Monoclinic Fe3Ru2Pt4Ni3 from first principles

This crystal was derived from Fe3Co2Pt4Ni3 (P2/m; itself made from FePt2Ni by substitution) by replacing Co by Ru.

PBEsol: plane-wave DFT (our DFT code), gave the structure
HSE06: hybrid DFT (our DFT code), at the PBEsol geometry
PET-OMat-S: machine-learned potential, relaxed for itself
r2SCAN: meta-GGA DFT (VASP), at the PBEsol geometry

Computing times, on virtual CPUs of a shared AMD EPYC server
Method | k-points | One run
PBEsol (our DFT code) | 6×9×4 | 78 s on 2 CPUs
r2SCAN (VASP) | 6×9×4 | not given
HSE06 (our DFT code) | 6×9×4 | 2.5 min on 16 CPUs
PET-OMat-S | n/a | under 1 s on 1 CPU
One run is the wall time to compute the 12-atom cell from scratch, at fixed geometry with those k-points, plus any analysis of its bands, orbitals and charges, which differs between methods.

HSE06 tends to make a metal's bands too wide and its moments too large, so a GGA is often nearer to measurement. The density of states is a broadened average over interpolated bands, and can be 20% or more from the value at the Fermi level itself. Bulk Fe3Ru2Pt4Ni3 was computed with parallel spins. At its relaxed geometry under PBEsol, the lower of two antiparallel starts ends about 15 meV per magnetic atom lower, so the moment, gap and stability given are not the ground state's.

Monoclinic, P2/m (No. 10), with a = 5.232 Å, b = 3.746 Å, c = 8.108 Å, β = 104.9°
Fe 1a (0, 0, 0), 2m (0.669, 0, 0.330)
Ru 2n (0.163, 1/2, 0.836)
Ni 2n (0.333, 1/2, 0.164), 1f (0, 1/2, 1/2)
Pt 2m (0.162, 0, 0.330), 1h (1/2, 1/2, 1/2), 1d (1/2, 0, 0)

Property | Method and value
Formation energy (eV/atom) | PBEsol gives −0.045, PET-OMat-S gives −0.071
Spin moment per atom (μB) | PBEsol gives 0.99, HSE06 gives 1.53, r2SCAN gives 1.33
Volume per atom (Å³) | PBEsol gives 12.80, PET-OMat-S gives 13.23
Bulk modulus (GPa) | PET-OMat-S gives 87
Density of states within 0.4 eV of E_F (states/eV per atom) | PBEsol gives 1.19, HSE06 gives 0.34, r2SCAN gives 0.76

It has no band gap in PBEsol, and the states at the Fermi level are mainly Fe d, Ru d, Ni d and Pt d. It has none in HSE06 either.

At 0 K, PET-OMat-S finds no imaginary vibration in a supercell of 48 atoms.